Relaxed structures: Sb2AsS2

The amount of Zn in Sb2AsS2 was varied, by putting it in place of one S atom (3-fold site) in cells of 30, 20 and 10 atoms. In each cell the atoms and the lattice relaxed.

Zn substituting for S (3-fold site) in Sb2AsS2 (C2/m), 8.33% Zn, relaxed in HSE06+D3 (VASP):
30
Lattice="-5.4821 5.8551 -0.0648 -5.4821 -5.8551 -0.0648 5.6569 0 11.506" pbc="T T T"
S -1.413 -1.918 0.797
S -6.909 0 0.801
S -1.413 1.918 0.797
Sb -9.415 0 1.03
Sb -3.797 -1.97 1.169
Sb -3.797 1.97 1.169
S -3.547 -3.883 2.969
S -3.601 0 2.981
S -3.547 3.883 2.969
Sb -6.671 -1.963 3.723
Sb -6.671 1.963 3.723
Sb -1.237 0 3.753
As -7.026 0 5.507
As -1.587 -1.922 5.574
As -1.587 1.922 5.574
As -4.01 -2.001 5.75
As -4.01 2.001 5.75
As 1.52 0 5.909
Sb -4.313 0 7.453
Sb 1.354 -1.964 7.723
Sb 1.354 1.964 7.723
S -1.747 -3.856 8.329
S -1.747 3.856 8.329
Zn -1.925 0 8.427
Sb 4.05 0 10.011
Sb -1.181 -1.84 10.439
Sb -1.181 1.84 10.439
S -3.62 -1.853 10.613
S 1.685 0 10.606
S -3.62 1.853 10.613

Zn substituting for S (3-fold site) in Sb2AsS2 (C2/m), 8.33% Zn, relaxed in rVV10 (our DFT code):
30
Lattice="-5.5782 6.0304 -0.034 -5.5782 -6.0304 -0.034 5.6904 0 11.584" pbc="T T T"
S -1.433 -1.973 0.843
S -7.024 0 0.843
S -1.433 1.973 0.843
Sb -9.563 0 1.109
Sb -3.893 -2.023 1.191
Sb -3.893 2.023 1.191
S -3.668 -4.004 3.046
S -3.668 4.004 3.046
S -3.717 0 3.056
Sb -6.803 -2.014 3.793
Sb -1.268 0 3.794
Sb -6.803 2.014 3.793
As -7.167 0 5.632
As -1.617 -1.978 5.659
As -1.617 1.978 5.659
As -4.107 -2.067 5.811
As -4.107 2.067 5.811
As 1.499 0 5.97
Sb -4.436 0 7.543
Sb 1.344 -2.033 7.818
Sb 1.344 2.033 7.818
S -1.769 -3.974 8.428
Zn -1.951 0 8.435
S -1.769 3.974 8.428
Sb 4.101 0 10.192
Sb -1.312 -1.939 10.473
Sb -1.312 1.939 10.473
S -3.804 -1.928 10.685
S 1.652 0 10.678
S -3.804 1.928 10.685

Zn substituting for S (3-fold site) in Sb2AsS2 (C2/m), 8.33% Zn, relaxed in r2SCAN+D3(BJ) (our DFT code):
30
Lattice="-5.5091 5.8775 -0.0411 -5.5091 -5.8775 -0.0411 5.6353 0 11.4952" pbc="T T T"
S -1.437 -1.916 0.812
S -6.948 0 0.823
S -1.437 1.916 0.812
Sb -9.447 0 1.086
Sb -3.84 -1.973 1.162
Sb -3.84 1.973 1.162
S -3.58 -3.902 2.988
S -3.643 0 3
S -3.58 3.902 2.988
Sb -6.717 -1.969 3.765
Sb -1.268 0 3.767
Sb -6.717 1.969 3.765
As -1.609 -1.927 5.596
As -7.081 0 5.551
As -1.609 1.927 5.596
As -4.035 -2.011 5.772
As -4.035 2.011 5.772
As 1.516 0 5.911
Sb -4.364 0 7.469
Sb 1.346 -1.973 7.729
Sb 1.346 1.973 7.729
S -1.771 -3.871 8.365
S -1.771 3.871 8.365
Zn -2.004 0 8.465
Sb 4.064 0 10.09
Sb -1.267 -1.863 10.406
Sb -1.267 1.863 10.406
S -3.71 -1.874 10.616
S 1.671 0 10.611
S -3.71 1.874 10.616

Zn substituting for S (3-fold site) in Sb2AsS2 (C2/m), 12.5% Zn, relaxed in HSE06+D3 (VASP):
20
Lattice="5.4039 -1.8059 -0.0091 -0.2614 -7.9213 -0.1596 -0.0222 1.7708 -11.4284" pbc="T T T"
S 3.713 -6.139 -10.685
Sb 1.344 -2.118 -10.684
S 3.796 -1.903 -10.512
Sb 1.338 -5.973 -10.116
S 1.754 -4.088 -8.518
S 1.62 0.024 -8.333
Sb 3.716 -8.042 -7.839
Sb 4.112 -4.107 -7.611
As 3.544 -6.166 -5.928
As 3.626 -2.086 -5.902
As 1.145 -5.932 -5.681
As 1.213 -2.084 -5.611
Sb 1.202 -4.028 -3.755
Sb 1.12 -0.083 -3.845
Zn 3.401 -7.525 -3.559
S 3.594 -3.925 -3.168
Sb 3.999 -5.865 -1.583
S 1.575 -5.745 -0.961
S 1.484 -1.897 -0.895
Sb 3.91 -1.882 -0.785

Zn substituting for S (3-fold site) in Sb2AsS2 (C2/m), 12.5% Zn, relaxed in rVV10 (our DFT code):
20
Lattice="5.5022 -1.6347 0.0417 -0.5652 -8.0659 -0.0735 -0.0211 1.927 -11.4626" pbc="T T T"
S 3.618 -6.082 -10.676
S 3.801 -1.793 -10.561
Sb 1.148 -5.704 -10.391
Sb 1.3 -1.747 -10.249
S 1.582 -3.843 -8.456
S 1.575 0.171 -8.359
Sb 4.019 0.002 -7.72
Sb 4.002 -3.979 -7.576
As 3.418 -6.099 -5.869
As 3.592 -1.911 -5.783
As 0.948 -5.745 -5.637
As 1.102 -1.807 -5.568
Sb 1.201 0.273 -3.773
Sb 1.022 -3.804 -3.664
Zn 3.431 -7.856 -3.428
S 3.49 -3.974 -3.047
Sb 3.878 -6.128 -1.321
Sb 3.842 -2.067 -1.049
S 1.375 -5.85 -0.898
S 1.38 -1.727 -0.843

Zn substituting for S (3-fold site) in Sb2AsS2 (C2/m), 12.5% Zn, relaxed in r2SCAN+D3(BJ) (our DFT code):
20
Lattice="5.4389 -1.8136 -0.0072 -0.2545 -7.9289 -0.1522 -0.0248 1.7831 -11.4194" pbc="T T T"
S 3.756 -6.143 -10.68
Sb 1.387 -2.118 -10.594
S 3.849 -1.904 -10.521
Sb 1.359 -5.973 -10.161
S 1.782 -4.081 -8.51
S 1.626 0.011 -8.342
Sb 3.738 -8.049 -7.834
Sb 4.157 -4.099 -7.587
As 3.56 -6.173 -5.909
As 3.648 -2.074 -5.882
As 1.155 -5.919 -5.669
As 1.23 -2.072 -5.603
Sb 1.12 -0.064 -3.834
Sb 1.209 -4.017 -3.733
Zn 3.395 -7.494 -3.57
S 3.615 -3.938 -3.141
Sb 4.016 -5.916 -1.551
S 1.579 -5.774 -0.94
S 1.49 -1.894 -0.882
Sb 3.924 -1.904 -0.846

Zn substituting for S (3-fold site) in Sb2AsS2 (C2/m), 25% Zn, relaxed in HSE06+D3 (VASP):
10
Lattice="0.088 4.0181 0.0113 -5.4596 -2.1336 -0.2663 0.6013 2.04 11.5185" pbc="T T T"
Sb -3.462 1.764 0.972
S -1.057 1.94 0.985
S -3.513 0.047 2.788
Sb -1.089 4.106 3.723
As -1.604 2.104 5.456
As -4.018 2.159 5.615
Sb -4.189 0.153 7.367
Zn -1.85 3.864 8.745
Sb -0.198 5.235 10.322
S -2.621 2.166 10.368

Zn substituting for S (3-fold site) in Sb2AsS2 (C2/m), 25% Zn, relaxed in rVV10 (our DFT code):
10
Lattice="0.1151 4.1238 0.0137 -5.6014 -2.2236 -0.2586 0.6018 2.1039 11.6657" pbc="T T T"
Sb -3.532 1.819 1.009
S -1.062 1.967 1.013
S -3.614 0.036 2.861
Sb -1.079 4.163 3.774
As -1.612 2.112 5.559
As -4.089 2.2 5.667
Sb -4.308 0.143 7.467
Zn -1.897 3.986 8.846
Sb -0.218 5.38 10.444
S -2.729 2.234 10.49

Zn substituting for S (3-fold site) in Sb2AsS2 (C2/m), 25% Zn, relaxed in r2SCAN+D3(BJ) (our DFT code):
10
Lattice="0.0793 4.0246 0.0077 -5.4859 -2.1243 -0.2547 0.5781 2.0321 11.5421" pbc="T T T"
Sb -3.479 1.784 0.993
S -1.069 1.962 0.981
S -3.531 0.046 2.811
Sb -1.096 4.106 3.738
As -1.617 2.103 5.477
As -4.034 2.157 5.629
Sb -4.22 0.149 7.391
Zn -1.936 3.874 8.801
Sb -0.244 5.237 10.305
S -2.673 2.164 10.368
